Relaxed structures: ZrNiSi2

Films of ZrNiSi2 with (010) faces were cut to different thicknesses. Each has the bulk's composition, and bare surfaces. Indices refer to the conventional cell of the ordered crystal (Pmn21). The in-plane lattice was held at the bulk's, and all atoms relaxed.

The (010) surface of ZrNiSi2 (Pmn21), 5.7 Å film, relaxed in PBE (Quantum ESPRESSO):
8
Lattice="5.2257 0 0 0 3.8771 0 0 0 17.6579" pbc="T T F"
Zr 0.715 1.939 6.909
Si 3.333 1.939 6.939
Ni 4.359 0 8.027
Si 2.044 0 8.272
Si 4.657 1.939 9.386
Ni 1.746 1.939 9.631
Si 0.72 0 10.719
Zr 3.328 0 10.749

The (010) surface of ZrNiSi2 (Pmn21), 11.4 Å film, relaxed in PBE (Quantum ESPRESSO):
16
Lattice="5.2257 0 0 0 3.8771 0 0 0 23.3784" pbc="T T F"
Zr 0.781 1.939 6.881
Si 3.424 1.939 6.905
Si 2.149 0 8.162
Ni 4.482 0 8.197
Ni 1.726 1.939 9.531
Si 4.444 1.939 9.48
Si 0.65 0 10.312
Zr 3.245 0 11.08
Zr 0.633 1.939 12.299
Si 3.263 1.939 13.067
Ni 4.339 0 13.848
Si 1.832 0 13.899
Ni 1.87 1.939 15.182
Si 4.762 1.939 15.216
Si 0.811 0 16.473
Zr 3.394 0 16.497

The (010) surface of ZrNiSi2 (Pmn21), 17.2 Å film, relaxed in PBE (Quantum ESPRESSO):
24
Lattice="5.2257 0 0 0 3.8771 0 0 0 29.0988" pbc="T T F"
Zr 0.805 1.939 6.912
Si 3.455 1.939 6.911
Si 2.182 0 8.166
Ni 4.506 0 8.213
Si 4.453 1.939 9.488
Ni 1.778 1.939 9.551
Si 0.678 0 10.289
Zr 3.273 0 11.132
Zr 0.653 1.939 12.268
Si 3.299 1.939 13.087
Si 1.864 0 13.773
Ni 4.406 0 13.977
Ni 1.793 1.939 15.122
Si 4.477 1.939 15.325
Si 0.687 0 16.012
Zr 3.266 0 16.831
Zr 0.66 1.939 17.967
Si 3.291 1.939 18.81
Ni 4.391 0 19.548
Si 1.84 0 19.611
Ni 1.893 1.939 20.886
Si 4.795 1.939 20.933
Si 0.842 0 22.188
Zr 3.418 0 22.187
